Crystal record: Zr2SSe2Te (Pm)

The starting structure is that of PtSSe (P3m1), with Pt replaced by Zr and half of the S replaced by Te in one ordered arrangement.

Method
Structure relaxed by PBE+D3(BJ) in the program VASP.

Computing times, on virtual CPUs of a shared server
Method | k-points | One run
PBE+D3(BJ) (VASP) | 6×10×6 | 3.1 min on 1 CPU
One run is the wall time to compute the 6-atom cell from scratch, at fixed geometry with those k-points, plus any analysis of its bands, orbitals and charges, which differs between methods.

The density of states is a broadened average over interpolated bands, and can be 20% or more from the value at the Fermi level itself. The orbitals' densities at the program's own Fermi level add up to more than the PBE+D3(BJ) density of states. Two such values in three are over 10% too low, and some by half. The formation energy's elemental references include the S8 molecule.

Structure
The crystal is monoclinic, Pm (No. 6), with a = 6.241 Å, b = 3.734 Å, c = 6.486 Å, β = 90.6°. Its sites are S 1a (0.774, 0, 0.664); Se 1a (0.253, 0, 0.003), 1b (0.265, 1/2, 0.503); Zr 1a (0.009, 0, 0.340), 1b (0.997, 1/2, 0.825); Te 1b (0.702, 1/2, 0.164).

Properties
Property | PBE+D3(BJ)
Formation energy (eV/atom) | −1.294
Volume per atom (Å³) | 25.19
Density of states at E_F (states/eV per atom) | 0.14

It has no band gap in PBE+D3(BJ).